Relaxed structures: Si4GeC3

Biaxial strain was applied to Si4GeC3 in the (001) plane. Positive strain is tensile. The atoms and the rest of the lattice relaxed, so that the only stress is the imposed one.

Si4GeC3 (P-43m), relaxed in rMS-RPBEl (VASP):
{"group": "P-43m", "cell": {"a": 4.682}, "sites": [["C", "3c", 0, 0.5, 0.5], ["Ge", "1a", 0, 0, 0], ["Si", "4e", 0.2725, 0.2725, 0.7275]]}

Si4GeC3 (P-43m), relaxed in HSE03 (our DFT code):
{"group": "P-43m", "cell": {"a": 4.657}, "sites": [["C", "3c", 0, 0.5, 0.5], ["Ge", "1a", 0, 0, 0], ["Si", "4e", 0.2722, 0.2722, 0.7278]]}

Si4GeC3 (P-43m), relaxed in optB88-vdW (CP2K):
{"group": "P-43m", "cell": {"a": 4.694}, "sites": [["C", "3c", 0, 0.5, 0.5], ["Ge", "1a", 0, 0, 0], ["Si", "4e", 0.2715, 0.2715, 0.7285]]}

Si4GeC3 (P-43m), -1.6% biaxial strain in the (001) plane, relaxed in r2SCAN (our DFT code):
{"group": "P-42m", "cell": {"a": 4.586, "c": 4.711}, "sites": [["C", "1d", 0.5, 0.5, 0], ["C", "2f", 0, 0.5, 0.5], ["Ge", "1a", 0, 0, 0], ["Si", "4n", 0.2724, 0.2724, 0.7275]]}

Si4GeC3 (P-43m), -1.6% biaxial strain in the (001) plane, relaxed in PBEsol (our DFT code):
{"group": "P-42m", "cell": {"a": 4.578, "c": 4.71}, "sites": [["C", "1d", 0.5, 0.5, 0], ["C", "2f", 0, 0.5, 0.5], ["Ge", "1a", 0, 0, 0], ["Si", "4n", 0.2736, 0.2736, 0.7262]]}

Si4GeC3 (P-43m), -1.6% biaxial strain in the (001) plane, relaxed in rMS-RPBEl (VASP):
{"group": "P-42m", "cell": {"a": 4.607, "c": 4.736}, "sites": [["C", "1d", 0.5, 0.5, 0], ["C", "2f", 0, 0.5, 0.5], ["Ge", "1a", 0, 0, 0], ["Si", "4n", 0.2729, 0.2729, 0.7269]]}

Si4GeC3 (P-43m), -1.6% biaxial strain in the (001) plane, relaxed in r2SCAN+D3(BJ) (VASP):
{"group": "P-42m", "cell": {"a": 4.575, "c": 4.702}, "sites": [["C", "1d", 0.5, 0.5, 0], ["C", "2f", 0, 0.5, 0.5], ["Ge", "1a", 0, 0, 0], ["Si", "4n", 0.2731, 0.2731, 0.7267]]}

Si4GeC3 (P-43m), -1.6% biaxial strain in the (001) plane, relaxed in HSE03 (our DFT code):
{"group": "P-42m", "cell": {"a": 4.582, "c": 4.708}, "sites": [["C", "1d", 0.5, 0.5, 0], ["C", "2f", 0, 0.5, 0.5], ["Ge", "1a", 0, 0, 0], ["Si", "4n", 0.2725, 0.2725, 0.7275]]}

Si4GeC3 (P-43m), -1.6% biaxial strain in the (001) plane, relaxed in HSE06 (our DFT code):
{"group": "P-42m", "cell": {"a": 4.58, "c": 4.705}, "sites": [["C", "1d", 0.5, 0.5, 0], ["C", "2f", 0, 0.5, 0.5], ["Ge", "1a", 0, 0, 0], ["Si", "4n", 0.2724, 0.2724, 0.7277]]}

Si4GeC3 (P-43m), -1.6% biaxial strain in the (001) plane, relaxed in optB88-vdW (CP2K):
{"group": "P-42m", "cell": {"a": 4.619, "c": 4.741}, "sites": [["C", "1d", 0.5, 0.5, 0], ["C", "2f", 0, 0.5, 0.5], ["Ge", "1a", 0, 0, 0], ["Si", "4n", 0.2719, 0.2719, 0.7278]]}

Si4GeC3 (P-43m), -0.8% biaxial strain in the (001) plane, relaxed in r2SCAN (our DFT code):
{"group": "P-42m", "cell": {"a": 4.623, "c": 4.686}, "sites": [["C", "1d", 0.5, 0.5, 0], ["C", "2f", 0, 0.5, 0.5], ["Ge", "1a", 0, 0, 0], ["Si", "4n", 0.2722, 0.2722, 0.7278]]}

Si4GeC3 (P-43m), -0.8% biaxial strain in the (001) plane, relaxed in PBEsol (our DFT code):
{"group": "P-42m", "cell": {"a": 4.615, "c": 4.682}, "sites": [["C", "1d", 0.5, 0.5, 0], ["C", "2f", 0, 0.5, 0.5], ["Ge", "1a", 0, 0, 0], ["Si", "4n", 0.2735, 0.2735, 0.7264]]}

Si4GeC3 (P-43m), -0.8% biaxial strain in the (001) plane, relaxed in rMS-RPBEl (VASP):
{"group": "P-42m", "cell": {"a": 4.645, "c": 4.71}, "sites": [["C", "1d", 0.5, 0.5, 0], ["C", "2f", 0, 0.5, 0.5], ["Ge", "1a", 0, 0, 0], ["Si", "4n", 0.2727, 0.2727, 0.7272]]}

Si4GeC3 (P-43m), -0.8% biaxial strain in the (001) plane, relaxed in r2SCAN+D3(BJ) (VASP):
{"group": "P-42m", "cell": {"a": 4.612, "c": 4.676}, "sites": [["C", "1d", 0.5, 0.5, 0], ["C", "2f", 0, 0.5, 0.5], ["Ge", "1a", 0, 0, 0], ["Si", "4n", 0.2729, 0.2729, 0.727]]}

Si4GeC3 (P-43m), -0.8% biaxial strain in the (001) plane, relaxed in HSE03 (our DFT code):
{"group": "P-42m", "cell": {"a": 4.62, "c": 4.682}, "sites": [["C", "1d", 0.5, 0.5, 0], ["C", "2f", 0, 0.5, 0.5], ["Ge", "1a", 0, 0, 0], ["Si", "4n", 0.2723, 0.2723, 0.7277]]}

Si4GeC3 (P-43m), -0.8% biaxial strain in the (001) plane, relaxed in HSE06 (our DFT code):
{"group": "P-42m", "cell": {"a": 4.617, "c": 4.68}, "sites": [["C", "1d", 0.5, 0.5, 0], ["C", "2f", 0, 0.5, 0.5], ["Ge", "1a", 0, 0, 0], ["Si", "4n", 0.2721, 0.2721, 0.7279]]}

Si4GeC3 (P-43m), -0.8% biaxial strain in the (001) plane, relaxed in optB88-vdW (CP2K):
{"group": "P-42m", "cell": {"a": 4.656, "c": 4.717}, "sites": [["C", "1d", 0.5, 0.5, 0], ["C", "2f", 0, 0.5, 0.5], ["Ge", "1a", 0, 0, 0], ["Si", "4n", 0.2717, 0.2717, 0.7282]]}

Si4GeC3 (P-43m), +0.8% biaxial strain in the (001) plane, relaxed in r2SCAN (our DFT code):
{"group": "P-42m", "cell": {"a": 4.698, "c": 4.635}, "sites": [["C", "1d", 0.5, 0.5, 0], ["C", "2f", 0, 0.5, 0.5], ["Ge", "1a", 0, 0, 0], ["Si", "4n", 0.2718, 0.2718, 0.7282]]}

Si4GeC3 (P-43m), +0.8% biaxial strain in the (001) plane, relaxed in PBEsol (our DFT code):
{"group": "P-42m", "cell": {"a": 4.69, "c": 4.623}, "sites": [["C", "1d", 0.5, 0.5, 0], ["C", "2f", 0, 0.5, 0.5], ["Ge", "1a", 0, 0, 0], ["Si", "4n", 0.2732, 0.2732, 0.7269]]}

Si4GeC3 (P-43m), +0.8% biaxial strain in the (001) plane, relaxed in rMS-RPBEl (VASP):
{"group": "P-42m", "cell": {"a": 4.719, "c": 4.654}, "sites": [["C", "1d", 0.5, 0.5, 0], ["C", "2f", 0, 0.5, 0.5], ["Ge", "1a", 0, 0, 0], ["Si", "4n", 0.2723, 0.2723, 0.7278]]}

Si4GeC3 (P-43m), +0.8% biaxial strain in the (001) plane, relaxed in r2SCAN+D3(BJ) (VASP):
{"group": "P-42m", "cell": {"a": 4.686, "c": 4.623}, "sites": [["C", "1d", 0.5, 0.5, 0], ["C", "2f", 0, 0.5, 0.5], ["Ge", "1a", 0, 0, 0], ["Si", "4n", 0.2725, 0.2725, 0.7276]]}

Si4GeC3 (P-43m), +0.8% biaxial strain in the (001) plane, relaxed in HSE03 (our DFT code):
{"group": "P-42m", "cell": {"a": 4.694, "c": 4.631}, "sites": [["C", "1d", 0.5, 0.5, 0], ["C", "2f", 0, 0.5, 0.5], ["Ge", "1a", 0, 0, 0], ["Si", "4n", 0.272, 0.272, 0.728]]}

Si4GeC3 (P-43m), +0.8% biaxial strain in the (001) plane, relaxed in HSE06 (our DFT code):
{"group": "P-42m", "cell": {"a": 4.692, "c": 4.629}, "sites": [["C", "1d", 0.5, 0.5, 0], ["C", "2f", 0, 0.5, 0.5], ["Ge", "1a", 0, 0, 0], ["Si", "4n", 0.2717, 0.2717, 0.7283]]}

Si4GeC3 (P-43m), +0.8% biaxial strain in the (001) plane, relaxed in optB88-vdW (CP2K):
{"group": "P-42m", "cell": {"a": 4.731, "c": 4.67}, "sites": [["C", "1d", 0.5, 0.5, 0], ["C", "2f", 0, 0.5, 0.5], ["Ge", "1a", 0, 0, 0], ["Si", "4n", 0.2713, 0.2713, 0.7288]]}

Si4GeC3 (P-43m), +1.6% biaxial strain in the (001) plane, relaxed in r2SCAN (our DFT code):
{"group": "P-42m", "cell": {"a": 4.735, "c": 4.609}, "sites": [["C", "1d", 0.5, 0.5, 0], ["C", "2f", 0, 0.5, 0.5], ["Ge", "1a", 0, 0, 0], ["Si", "4n", 0.2717, 0.2717, 0.7284]]}

Si4GeC3 (P-43m), +1.6% biaxial strain in the (001) plane, relaxed in PBEsol (our DFT code):
{"group": "P-42m", "cell": {"a": 4.727, "c": 4.593}, "sites": [["C", "1d", 0.5, 0.5, 0], ["C", "2f", 0, 0.5, 0.5], ["Ge", "1a", 0, 0, 0], ["Si", "4n", 0.2731, 0.2731, 0.727]]}

Si4GeC3 (P-43m), +1.6% biaxial strain in the (001) plane, relaxed in rMS-RPBEl (VASP):
{"group": "P-42m", "cell": {"a": 4.757, "c": 4.625}, "sites": [["C", "1d", 0.5, 0.5, 0], ["C", "2f", 0, 0.5, 0.5], ["Ge", "1a", 0, 0, 0], ["Si", "4n", 0.2722, 0.2722, 0.7279]]}

Si4GeC3 (P-43m), +1.6% biaxial strain in the (001) plane, relaxed in r2SCAN+D3(BJ) (VASP):
{"group": "P-42m", "cell": {"a": 4.724, "c": 4.596}, "sites": [["C", "1d", 0.5, 0.5, 0], ["C", "2f", 0, 0.5, 0.5], ["Ge", "1a", 0, 0, 0], ["Si", "4n", 0.2723, 0.2723, 0.7278]]}

Si4GeC3 (P-43m), +1.6% biaxial strain in the (001) plane, relaxed in HSE03 (our DFT code):
{"group": "P-42m", "cell": {"a": 4.731, "c": 4.605}, "sites": [["C", "1d", 0.5, 0.5, 0], ["C", "2f", 0, 0.5, 0.5], ["Ge", "1a", 0, 0, 0], ["Si", "4n", 0.2718, 0.2718, 0.7282]]}

Si4GeC3 (P-43m), +1.6% biaxial strain in the (001) plane, relaxed in HSE06 (our DFT code):
{"group": "P-42m", "cell": {"a": 4.729, "c": 4.604}, "sites": [["C", "1d", 0.5, 0.5, 0], ["C", "2f", 0, 0.5, 0.5], ["Ge", "1a", 0, 0, 0], ["Si", "4n", 0.2715, 0.2715, 0.7284]]}

Si4GeC3 (P-43m), +1.6% biaxial strain in the (001) plane, relaxed in optB88-vdW (CP2K):
{"group": "P-42m", "cell": {"a": 4.769, "c": 4.646}, "sites": [["C", "1d", 0.5, 0.5, 0], ["C", "2f", 0, 0.5, 0.5], ["Ge", "1a", 0, 0, 0], ["Si", "4n", 0.2712, 0.2712, 0.729]]}

Si4GeC3 (P-43m), +1.6% biaxial strain in the (001) plane, other dimensions held, relaxed in r2SCAN (our DFT code):
{"group": "P-42m", "cell": {"a": 4.735, "c": 4.661}, "sites": [["C", "1d", 0.5, 0.5, 0], ["C", "2f", 0, 0.5, 0.5], ["Ge", "1a", 0, 0, 0], ["Si", "4n", 0.2714, 0.2714, 0.7287]]}

Si4GeC3 (P-43m), +1.6% biaxial strain in the (001) plane, other dimensions held, relaxed in PBEsol (our DFT code):
{"group": "P-42m", "cell": {"a": 4.727, "c": 4.652}, "sites": [["C", "1d", 0.5, 0.5, 0], ["C", "2f", 0, 0.5, 0.5], ["Ge", "1a", 0, 0, 0], ["Si", "4n", 0.2729, 0.2729, 0.7272]]}

Si4GeC3 (P-43m), +1.6% biaxial strain in the (001) plane, other dimensions held, relaxed in rMS-RPBEl (VASP):
{"group": "P-42m", "cell": {"a": 4.757, "c": 4.682}, "sites": [["C", "1d", 0.5, 0.5, 0], ["C", "2f", 0, 0.5, 0.5], ["Ge", "1a", 0, 0, 0], ["Si", "4n", 0.2719, 0.2719, 0.7282]]}

Si4GeC3 (P-43m), +1.6% biaxial strain in the (001) plane, other dimensions held, relaxed in r2SCAN+D3(BJ) (VASP):
{"group": "P-42m", "cell": {"a": 4.724, "c": 4.649}, "sites": [["C", "1d", 0.5, 0.5, 0], ["C", "2f", 0, 0.5, 0.5], ["Ge", "1a", 0, 0, 0], ["Si", "4n", 0.272, 0.272, 0.7281]]}

Si4GeC3 (P-43m), +1.6% biaxial strain in the (001) plane, other dimensions held, relaxed in HSE03 (our DFT code):
{"group": "P-42m", "cell": {"a": 4.731, "c": 4.657}, "sites": [["C", "1d", 0.5, 0.5, 0], ["C", "2f", 0, 0.5, 0.5], ["Ge", "1a", 0, 0, 0], ["Si", "4n", 0.2716, 0.2716, 0.7284]]}

Si4GeC3 (P-43m), +1.6% biaxial strain in the (001) plane, other dimensions held, relaxed in HSE06 (our DFT code):
{"group": "P-42m", "cell": {"a": 4.729, "c": 4.655}, "sites": [["C", "1d", 0.5, 0.5, 0], ["C", "2f", 0, 0.5, 0.5], ["Ge", "1a", 0, 0, 0], ["Si", "4n", 0.2713, 0.2713, 0.7287]]}

Si4GeC3 (P-43m), +1.6% biaxial strain in the (001) plane, other dimensions held, relaxed in optB88-vdW (CP2K):
{"group": "P-42m", "cell": {"a": 4.769, "c": 4.694}, "sites": [["C", "1d", 0.5, 0.5, 0], ["C", "2f", 0, 0.5, 0.5], ["Ge", "1a", 0, 0, 0], ["Si", "4n", 0.271, 0.271, 0.7292]]}
